Relaxed structures: Zr3Ti4N7

The amount of Sn in Zr3Ti4N7 was varied, by putting it in place of one Ti atom (site 2 of 2) in cells of 28 and 14 atoms. In each cell the atoms and the lattice relaxed.

Zr3Ti4N7 (Immm), relaxed in LAK (VASP):
{"group": "Immm", "cell": {"a": 3.135, "b": 4.453, "c": 21.993}, "sites": [["N", "2d", 0, 0.5, 0], ["N", "4j", 0, 0.5, 0.1378], ["N", "4j", 0, 0.5, 0.2889], ["N", "4j", 0, 0.5, 0.4263], ["Ti", "4i", 0, 0, 0.1399], ["Ti", "4i", 0, 0, 0.4275], ["Zr", "2a", 0, 0, 0], ["Zr", "4i", 0, 0, 0.2891]]}

Zr3Ti4N7 (Immm), relaxed in LDA (CP2K):
{"group": "Immm", "cell": {"a": 3.056, "b": 4.355, "c": 21.461}, "sites": [["N", "2d", 0, 0.5, 0], ["N", "4j", 0, 0.5, 0.1374], ["N", "4j", 0, 0.5, 0.2893], ["N", "4j", 0, 0.5, 0.4258], ["Ti", "4i", 0, 0, 0.1402], ["Ti", "4i", 0, 0, 0.428], ["Zr", "2a", 0, 0, 0], ["Zr", "4i", 0, 0, 0.2887]]}

Sn substituting for Ti (site 2 of 2) in Zr3Ti4N7 (Immm), 12.5% Sn, relaxed in PBE (VASP):
28
Lattice="0 -4.4624 -3.149 0 4.4615 -3.1477 11.0015 -2.2307 1.5739" pbc="T T T"
N 1.645 -0.012 -4.721
N 4.638 0 -4.719
N 0.021 -2.23 -3.18
N 3.061 -2.234 -3.156
N 6.324 -2.247 -3.147
N 9.368 -2.244 -3.149
Zr 0.061 0 -3.148
Ti 3.078 0 -3.148
Zr 6.319 0 -3.148
Sn 9.466 0 -3.148
N 0.021 2.229 -3.117
N 3.061 2.233 -3.141
N 7.946 -4.461 -1.6
Ti 1.654 -2.231 -1.575
Zr 4.652 -2.231 -1.575
Ti 7.833 -2.231 -1.575
N 1.645 0.011 -1.576
N 4.638 -0.001 -1.578
Ti 1.659 2.231 -1.574
Zr 4.661 2.231 -1.574
Ti 7.835 2.231 -1.574
N 7.946 -0.001 -1.549
N 6.324 -2.215 -0.002
N 9.368 -2.219 0
Zr 0.068 0 0
Ti 3.082 0 0
Zr 6.29 0 0
Ti 9.352 0 0

Sn substituting for Ti (site 2 of 2) in Zr3Ti4N7 (Immm), 12.5% Sn, relaxed in LDA (CP2K):
28
Lattice="0 -4.3847 -3.0869 0 4.3836 -3.0853 10.7989 -2.1918 1.5426" pbc="T T T"
N 1.622 -0.012 -4.628
N 4.543 0 -4.628
N 0.016 -2.191 -3.108
N 2.992 -2.195 -3.093
N 6.22 -2.207 -3.085
N 9.188 -2.197 -3.087
Zr 0.057 -0.001 -3.086
Ti 3.026 -0.001 -3.086
Zr 6.198 -0.001 -3.086
Sn 9.287 -0.001 -3.086
N 0.016 2.19 -3.064
N 2.992 2.194 -3.079
N 7.813 -4.384 -1.562
Ti 1.613 -2.192 -1.543
Zr 4.569 -2.192 -1.543
Ti 7.691 -2.192 -1.543
N 1.622 0.011 -1.544
N 4.543 -0.001 -1.544
N 7.813 -0.001 -1.525
Ti 1.612 2.192 -1.543
Zr 4.576 2.192 -1.543
Ti 7.693 2.192 -1.543
N 6.22 -2.178 -0.002
N 9.188 -2.188 0
Zr 0.062 0 0
Ti 3.03 0 0
Zr 6.181 0 0
Ti 9.204 0 0

Sn substituting for Ti (site 2 of 2) in Zr3Ti4N7 (Immm), 25% Sn, relaxed in PBE (VASP):
14
Lattice="0 0 -3.1693 0 -4.4751 0 -11.3375 2.2375 1.5847" pbc="T T T"
Zr -11.146 -2.238 -1.585
Ti -8.167 -2.238 -1.585
Zr -4.937 -2.238 -1.585
Sn -1.638 -2.238 -1.585
N -11.083 0 -1.585
N -8.137 0 -1.585
N -4.866 0 -1.585
N -1.661 0 -1.585
N -9.589 -2.238 0
N -6.589 -2.238 0
N -3.352 -2.238 0
Ti -9.571 0 0
Zr -6.527 0 0
Ti -3.436 0 0

Sn substituting for Ti (site 2 of 2) in Zr3Ti4N7 (Immm), 25% Sn, relaxed in LAK (VASP):
14
Lattice="0 0 -3.1851 0 -4.4912 0 -11.361 2.2456 1.5926" pbc="T T T"
Zr -11.179 -2.246 -1.593
Ti -8.194 -2.246 -1.593
Zr -4.932 -2.246 -1.593
Sn -1.641 -2.246 -1.593
N -11.161 0 -1.593
N -8.161 0 -1.593
N -4.867 0 -1.593
N -1.671 0 -1.593
N -9.62 -2.246 0
N -6.603 -2.246 0
N -3.3 -2.246 0
Ti -9.6 0 0
Zr -6.534 0 0
Ti -3.427 0 0

Sn substituting for Ti (site 2 of 2) in Zr3Ti4N7 (Immm), 25% Sn, relaxed in LDA (CP2K):
14
Lattice="0 0 -3.1049 0 -4.3993 0 -11.0977 2.1997 1.5524" pbc="T T T"
Zr -10.924 -2.2 -1.552
Ti -7.991 -2.2 -1.552
Zr -4.827 -2.2 -1.552
Sn -1.601 -2.2 -1.552
N -10.884 0 -1.552
N -7.979 0 -1.552
N -4.747 0 -1.552
N -1.638 0 -1.552
N -9.384 -2.2 0
N -6.46 -2.2 0
N -3.237 -2.2 0
Ti -9.376 0 0
Zr -6.387 0 0
Ti -3.346 0 0
